Relaxed structures: Sr4Ca4Mg3Ag

Hydrostatic pressure was applied to Sr4Ca4Mg3Ag. The atoms and the lattice relaxed at each pressure.

Sr4Ca4Mg3Ag (P1), relaxed in r2SCAN (VASP):
12
Lattice="-6.6201 -2.3572 0.008 -1.4168 2.3459 -7.6737 -0.002 -9.4181 -0.0092" pbc="T T T"
Ca -6.276 -2.473 -7.189
Ca -6.018 -6.983 -7.112
Sr -2.126 -6.987 -5.074
Mg -4.861 -0.153 -5.123
Mg -4.813 -4.576 -5.047
Sr -2.05 -2.45 -4.885
Sr -5.794 -7.042 -2.705
Mg -3.091 -9.397 -2.551
Ag -3.345 -4.723 -2.591
Sr -5.909 -2.38 -2.479
Ca -1.912 -6.78 -0.66
Ca -2.041 -2.632 -0.634

Sr4Ca4Mg3Ag (P1), relaxed in PBEsol (VASP):
12
Lattice="-6.5696 -2.1777 0.0238 -1.4145 2.2425 -7.719 0.058 -8.8691 0.0207" pbc="T T T"
Ca -6.286 -2.383 -7.402
Ca -5.913 -6.495 -7.068
Mg -4.872 -0.339 -5.188
Sr -2.101 -6.59 -5.097
Mg -4.727 -4.038 -5.047
Sr -1.885 -2.196 -4.824
Sr -5.761 -6.628 -2.824
Ag -3.278 -4.454 -2.605
Mg -3.038 -8.77 -2.478
Sr -5.891 -2.156 -2.368
Ca -2.025 -2.464 -0.611
Ca -1.778 -6.311 -0.535

Sr4Ca4Mg3Ag (P1), at 1 GPa, relaxed in r2SCAN (VASP) (doubtful: the cells may differ in a second way, such as a distortion that only some of them made, so their differences needn't come from the stated change):
12
Lattice="-6.3213 -1.8763 -0.3107 -1.8707 2.2709 -8.3379 0.3111 -8.3683 0.1634" pbc="T T T"
Ca -3.106 -3.27 -8.283
Ca -5.87 -5.937 -7.583
Mg -5.246 -0.618 -6.153
Sr -2.336 -6.289 -5.788
Mg -4.731 -3.635 -5.383
Sr -1.975 -1.616 -4.862
Sr -5.971 -6.374 -3.589
Ag -3.1 -4.37 -2.988
Sr -5.546 -1.669 -2.641
Mg -2.676 -7.278 -2.354
Ca -2.02 -2.092 -0.98
Ca -4.708 -4.696 -0.307

Sr4Ca4Mg3Ag (P1), at 1 GPa, relaxed in PBEsol (VASP) (doubtful: the cells may differ in a second way, such as a distortion that only some of them made, so their differences needn't come from the stated change):
12
Lattice="-6.201 -1.8625 -0.3096 -1.8407 2.2506 -8.1751 0.2978 -8.2823 0.165" pbc="T T T"
Ca -3.051 -3.234 -8.129
Ca -5.76 -5.856 -7.432
Mg -5.146 -0.588 -6.016
Sr -2.295 -6.221 -5.706
Mg -4.642 -3.596 -5.267
Sr -1.936 -1.604 -4.763
Sr -5.875 -6.307 -3.524
Ag -3.044 -4.331 -2.93
Sr -5.45 -1.658 -2.558
Mg -2.637 -7.219 -2.331
Ca -1.995 -2.094 -0.969
Ca -4.631 -4.657 -0.293

Sr4Ca4Mg3Ag (P1), at 2 GPa, relaxed in r2SCAN (VASP) (doubtful: the cells may differ in a second way, such as a distortion that only some of them made, so their differences needn't come from the stated change):
12
Lattice="-6.219 -1.8572 -0.3059 -1.8376 2.2385 -8.2052 0.3169 -8.2928 0.1503" pbc="T T T"
Ca -3.048 -3.246 -8.156
Ca -5.767 -5.889 -7.473
Mg -5.161 -0.623 -6.049
Sr -2.281 -6.254 -5.728
Mg -4.64 -3.61 -5.289
Sr -1.928 -1.592 -4.788
Sr -5.876 -6.336 -3.544
Ag -3.039 -4.332 -2.95
Sr -5.462 -1.644 -2.585
Mg -2.62 -7.219 -2.334
Ca -1.984 -2.07 -0.963
Ca -4.633 -4.654 -0.307

Sr4Ca4Mg3Ag (P1), at 2 GPa, relaxed in PBEsol (VASP) (doubtful: the cells may differ in a second way, such as a distortion that only some of them made, so their differences needn't come from the stated change):
12
Lattice="-6.1132 -1.8459 -0.3017 -1.807 2.2194 -8.0461 0.2998 -8.2042 0.1549" pbc="T T T"
Ca -3.005 -3.209 -8.011
Ca -5.676 -5.807 -7.323
Mg -5.068 -0.588 -5.912
Sr -2.248 -6.177 -5.638
Mg -4.566 -3.567 -5.179
Sr -1.894 -1.587 -4.693
Sr -5.783 -6.263 -3.472
Ag -2.981 -4.302 -2.881
Sr -5.377 -1.639 -2.505
Mg -2.585 -7.169 -2.312
Ca -1.964 -2.068 -0.949
Ca -4.573 -4.61 -0.283

Sr4Ca4Mg3Ag (P1), at 4 GPa, relaxed in r2SCAN (VASP) (doubtful: the cells may differ in a second way, such as a distortion that only some of them made, so their differences needn't come from the stated change):
12
Lattice="-6.0662 -1.8296 -0.2839 -1.766 2.1746 -7.9593 0.313 -8.1727 0.1087" pbc="T T T"
Ca -2.952 -3.219 -7.943
Ca -5.607 -5.83 -7.279
Mg -5.03 -0.625 -5.856
Sr -2.199 -6.194 -5.61
Mg -4.51 -3.569 -5.134
Sr -1.858 -1.569 -4.661
Sr -5.717 -6.271 -3.452
Ag -2.932 -4.295 -2.867
Sr -5.33 -1.62 -2.481
Mg -2.531 -7.147 -2.302
Ca -1.928 -2.036 -0.928
Ca -4.521 -4.592 -0.293

Sr4Ca4Mg3Ag (P1), at 4 GPa, relaxed in PBEsol (VASP) (doubtful: the cells may differ in a second way, such as a distortion that only some of them made, so their differences needn't come from the stated change):
12
Lattice="-5.9698 -1.8128 -0.2821 -1.7428 2.1576 -7.8252 0.2979 -8.0663 0.1209" pbc="T T T"
Ca -5.527 -5.732 -7.148
Mg -4.942 -0.584 -5.734
Sr -2.17 -6.099 -5.529
Mg -4.446 -3.514 -5.047
Sr -1.83 -1.559 -4.575
Sr -5.634 -6.176 -3.387
Ag -2.893 -4.245 -2.809
Sr -5.251 -1.611 -2.415
Mg -2.505 -7.073 -2.281
Ca -1.908 -2.029 -0.915
Ca -4.469 -4.533 -0.263
Ca -1.169 -5.332 0.009
